Relaxed structures: Pd8SbP2

Biaxial strain was applied to Pd8SbP2 in the (100) plane. Positive strain is tensile. Indices refer to the conventional cell of the ordered crystal (C2/m). The atoms and the rest of the lattice relaxed, so that the only stress is the imposed one.

Pd8SbP2 (C2/m), relaxed in PBEsol:
{"group": "C2/m", "cell": {"a": 7.314, "b": 10.738, "c": 4.356, "beta": 105.04}, "sites": [["P", "4h", 0, 0.3224, 0.5], ["Pd", "4g", 0, 0.2469, 0], ["Pd", "4i", 0.1189, 0.5, 0.8127], ["Pd", "8j", 0.1967, 0.1319, 0.5937], ["Sb", "2a", 0, 0, 0]]}

Pd8SbP2 (C2/m), -1.5% biaxial strain in the (100) plane, relaxed in r2SCAN:
{"group": "C2/m", "cell": {"a": 7.48, "b": 10.657, "c": 4.322, "beta": 104.46}, "sites": [["P", "4h", 0, 0.3246, 0.5], ["Pd", "4g", 0, 0.2482, 0], ["Pd", "4i", 0.1222, 0.5, 0.8159], ["Pd", "8j", 0.1949, 0.1328, 0.594], ["Sb", "2a", 0, 0, 0]]}

Pd8SbP2 (C2/m), -1.5% biaxial strain in the (100) plane, relaxed in PBEsol:
{"group": "C2/m", "cell": {"a": 7.421, "b": 10.577, "c": 4.29, "beta": 104.62}, "sites": [["P", "4h", 0, 0.3241, 0.5], ["Pd", "4g", 0, 0.2479, 0], ["Pd", "4i", 0.1223, 0.5, 0.817], ["Pd", "8j", 0.1953, 0.1324, 0.5942], ["Sb", "2a", 0, 0, 0]]}

Pd8SbP2 (C2/m), -0.75% biaxial strain in the (100) plane, relaxed in r2SCAN:
{"group": "C2/m", "cell": {"a": 7.424, "b": 10.739, "c": 4.355, "beta": 104.63}, "sites": [["P", "4h", 0, 0.3238, 0.5], ["Pd", "4g", 0, 0.2477, 0], ["Pd", "4i", 0.1206, 0.5, 0.8138], ["Pd", "8j", 0.1956, 0.1325, 0.5936], ["Sb", "2a", 0, 0, 0]]}

Pd8SbP2 (C2/m), -0.75% biaxial strain in the (100) plane, relaxed in PBEsol:
{"group": "C2/m", "cell": {"a": 7.366, "b": 10.658, "c": 4.323, "beta": 104.83}, "sites": [["P", "4h", 0, 0.3233, 0.5], ["Pd", "4g", 0, 0.2474, 0], ["Pd", "4i", 0.1206, 0.5, 0.8148], ["Pd", "8j", 0.196, 0.1322, 0.594], ["Sb", "2a", 0, 0, 0]]}

Pd8SbP2 (C2/m), +0.75% biaxial strain in the (100) plane, relaxed in r2SCAN:
{"group": "C2/m", "cell": {"a": 7.32, "b": 10.901, "c": 4.421, "beta": 104.98}, "sites": [["P", "4h", 0, 0.3223, 0.5], ["Pd", "4g", 0, 0.2467, 0], ["Pd", "4i", 0.1173, 0.5, 0.8099], ["Pd", "8j", 0.1971, 0.1321, 0.5929], ["Sb", "2a", 0, 0, 0]]}

Pd8SbP2 (C2/m), +0.75% biaxial strain in the (100) plane, relaxed in PBEsol:
{"group": "C2/m", "cell": {"a": 7.264, "b": 10.819, "c": 4.389, "beta": 105.26}, "sites": [["P", "4h", 0, 0.3216, 0.5], ["Pd", "4g", 0, 0.2463, 0], ["Pd", "4i", 0.1172, 0.5, 0.8108], ["Pd", "8j", 0.1974, 0.1316, 0.5934], ["Sb", "2a", 0, 0, 0]]}

Pd8SbP2 (C2/m), +1.5% biaxial strain in the (100) plane, relaxed in r2SCAN:
{"group": "C2/m", "cell": {"a": 7.272, "b": 10.982, "c": 4.454, "beta": 105.16}, "sites": [["P", "4h", 0, 0.3216, 0.5], ["Pd", "4g", 0, 0.2462, 0], ["Pd", "4i", 0.1157, 0.5, 0.8081], ["Pd", "8j", 0.1978, 0.1319, 0.5926], ["Sb", "2a", 0, 0, 0]]}

Pd8SbP2 (C2/m), +1.5% biaxial strain in the (100) plane, relaxed in PBEsol:
{"group": "C2/m", "cell": {"a": 7.216, "b": 10.899, "c": 4.421, "beta": 105.47}, "sites": [["P", "4h", 0, 0.3208, 0.5], ["Pd", "4g", 0, 0.2457, 0], ["Pd", "4i", 0.1156, 0.5, 0.809], ["Pd", "8j", 0.1981, 0.1314, 0.5931], ["Sb", "2a", 0, 0, 0]]}

Pd8SbP2 (C2/m), +1.5% biaxial strain in the (100) plane, other dimensions held, relaxed in r2SCAN:
{"group": "C2/m", "cell": {"a": 7.378, "b": 10.982, "c": 4.454, "beta": 105.02}, "sites": [["P", "4h", 0, 0.3223, 0.5], ["Pd", "4g", 0, 0.247, 0], ["Pd", "4i", 0.1167, 0.5, 0.8081], ["Pd", "8j", 0.1971, 0.1327, 0.5918], ["Sb", "2a", 0, 0, 0]]}

Pd8SbP2 (C2/m), +1.5% biaxial strain in the (100) plane, other dimensions held, relaxed in PBEsol:
{"group": "C2/m", "cell": {"a": 7.321, "b": 10.899, "c": 4.421, "beta": 105.26}, "sites": [["P", "4h", 0, 0.3215, 0.5], ["Pd", "4g", 0, 0.2467, 0], ["Pd", "4i", 0.1166, 0.5, 0.8091], ["Pd", "8j", 0.1974, 0.1322, 0.5924], ["Sb", "2a", 0, 0, 0]]}
